Computed properties of Y4O3S3 (P2/m)

The starting structure is that of La2O3 (P-3m1), with La replaced by Y and half of the O replaced by S in one ordered arrangement.

The geometry is from PBE (GPAW, 800 eV cutoff) under symmetry constraints. Values from the machine-learned potential MACE-MPA-0 follow a separate relaxation.

Computing times, on virtual CPUs of a shared server
Method | k-points | One run
PBE (GPAW) | 5×9×4 | 2.8 min on 8 CPUs
MACE-MPA-0 | n/a | under 1 s on 1 CPU
One run is the wall time to compute the 10-atom cell from scratch, at fixed geometry with those k-points, plus any analysis of its bands, orbitals and charges, which differs between methods.

A machine-learned potential finds that this structure, once disturbed, distorts and gains at least 132 meV per atom. The formation energy's elemental references include the S8 molecule.

Property | PBE | MACE-MPA-0
Band gap (eV) | 0.85 | n/a
Formation energy (eV/atom) | −2.608 | −2.649
Volume per atom (Å³) | 18.85 | 18.98

In PBE the gap is nearly direct; the valence edge is mainly S p; the conduction edge is mainly Y d.

At 0 K, MACE-MPA-0 finds it unstable against strain.

data_Y4O3S3
_symmetry_space_group_name_H-M 'P2/m'
_symmetry_Int_Tables_number 10
_cell_length_a 6.625
_cell_length_b 3.633
_cell_length_c 7.965
_cell_angle_alpha 90
_cell_angle_beta 100.55
_cell_angle_gamma 90
loop_
_atom_site_label
_atom_site_fract_x
_atom_site_fract_y
_atom_site_fract_z
O1 0.6556 0 0.1666
O2 0 0 0.5
S1 0.3596 0.5 0.3417
S2 0 0.5 0
Y1 0.2202 0.5 0.652
Y2 0.2998 0 0.1069